Computed properties of Ta4W2TiAl (P4/mmm)

This crystal was modelled from Ta2WAl (P4/mmm) by making a 1 + 1 superlattice of Al and Ti (001) planes.

Method
r2SCAN: meta-GGA DFT (our DFT code), gave the structure
HSE06: hybrid DFT (our DFT code), relaxed for itself
PBEsol: plane-wave DFT (our DFT code), relaxed for itself

Computing times, on virtual CPUs of a shared AMD EPYC server
Method | k-points | One run
r2SCAN (our DFT code) | 12×12×3 | 64 s on 1 CPU
r2SCAN (VASP) | 12×12×3 | not given
PBEsol (our DFT code) | 12×12×3 | 36 s on 1 CPU
MS-B86bl (VASP) | 12×12×3 | not given
r2SCAN+SOC (our DFT code) | 12×12×3 | 70 s on 2 CPUs
HSE06 (our DFT code) | 11×11×3 | 68 s on 8 CPUs
PBEsol+DMFT (w2dynamics) | 10×10×4 | not given
One run is the wall time to compute the 8-atom cell from scratch, at fixed geometry with those k-points, plus any analysis of its bands, orbitals and charges, which differs between methods. DMFT's k-points and times are for primitive cells, which can have fewer atoms, and one run covers its bands and all the iterations of its loop.

HSE06 tends to make a metal's bands too wide and its moments too large, so a GGA is often nearer to measurement. The density of states is a broadened average over interpolated bands, and can be 20% or more from the value at the Fermi level itself.

Properties
Property | Method and value
Formation energy (eV/atom) | r2SCAN gives −0.081, HSE06 gives −0.092, PBEsol gives −0.063
Volume per atom (Å³) | r2SCAN gives 16.99, HSE06 gives 17.02, PBEsol gives 16.66
Bulk modulus (GPa) | HSE06 gives 199, PBEsol gives 199
Density of states within 0.4 eV of E_F (states/eV per atom) | r2SCAN gives 0.84, HSE06 gives 0.65, PBEsol gives 0.89
Shear modulus (GPa) | HSE06 gives 81, PBEsol gives 72
Debye temperature from elasticity (K) | HSE06 gives 309, PBEsol gives 291

It has no band gap in r2SCAN, and the states at the Fermi level are mainly Ta d and Ti d. It has none in HSE06 either. Dynamical mean-field theory (PBEsol+DMFT in w2dynamics; U = 3.7 eV and J = 0.57 eV on Ti d) describes the paramagnet at 600 K. Such results depend on U and J. The paramagnet is a Fermi liquid. It has a mass enhancement of 1.1 and no large unscreened d moment.

Stability
At 0 K, PBEsol finds no imaginary vibration at the zone centre.

Structure
data_Ta4W2TiAl
_symmetry_space_group_name_H-M 'P4/mmm'
_symmetry_Int_Tables_number 123
_cell_length_a 3.288
_cell_length_b 3.288
_cell_length_c 12.573
_cell_angle_alpha 90
_cell_angle_beta 90
_cell_angle_gamma 90
loop_
_atom_site_label
_atom_site_fract_x
_atom_site_fract_y
_atom_site_fract_z
Ti1 0.5 0.5 0
Al1 0.5 0.5 0.5
Ta1 0 0 0.1341
Ta2 0 0 0.3768
W1 0.5 0.5 0.2588